Relaxed structures: TeO2

Films of TeO2 with (001) faces were cut to different thicknesses. Each has the bulk's composition, and bare surfaces. The in-plane lattice was held at the bulk's, and all atoms relaxed.

TeO2 (P41212), relaxed in PBEsol (VASP):
{"group": "P4_12_12", "cell": {"a": 4.821, "c": 7.447}, "sites": [["O", "8b", 0.1417, 0.2495, 0.1936], ["Te", "4a", 0.0179, 0.0179, 0]]}

The (001) surface of TeO2 (P41212), 5.6 Å film, relaxed in PBEsol (VASP):
9
Lattice="4.8208 0 0 0 4.8208 0 0 0 17.5641" pbc="T T F"
O 0.935 1.196 6.761
Te 2.511 2.084 7.141
O 3.619 4.024 7.368
O 1.363 3.066 8.611
Te 4.7 4.7 8.782
O 3.066 1.363 8.953
O 4.024 3.619 10.196
Te 2.084 2.511 10.424
O 1.196 0.935 10.803

The (001) surface of TeO2 (P41212), 7.4 Å film, relaxed in PBEsol (VASP):
12
Lattice="4.8208 0 0 0 4.8208 0 0 0 19.4258" pbc="T T F"
O 0.949 0.951 6.834
O 3.869 3.87 6.834
Te 2.409 2.41 6.882
Te 4.819 0 8.179
O 3.352 1.467 8.229
O 1.465 3.354 8.23
O 0.945 0.944 11.196
Te 2.412 2.41 11.246
O 3.879 3.877 11.196
Te 0.002 0 12.544
O 3.363 1.46 12.592
O 1.461 3.361 12.592

The (001) surface of TeO2 (P41212), 9.3 Å film, relaxed in PBEsol (VASP):
15
Lattice="4.8208 0 0 0 4.8208 0 0 0 21.2876" pbc="T T F"
Te 2.055 2.592 6.948
O 0.49 1.234 6.983
O 3.581 3.991 6.958
Te 4.51 0.135 8.338
O 2.862 1.594 8.349
O 1.217 3.651 8.257
O 4.583 2.218 10.455
Te 2.742 2.079 10.644
O 2.603 0.238 10.833
Te 4.686 0.31 12.949
O 3.227 1.959 12.939
O 1.169 3.604 13.03
O 0.83 1.24 14.33
Te 2.229 2.766 14.34
O 3.587 4.331 14.304
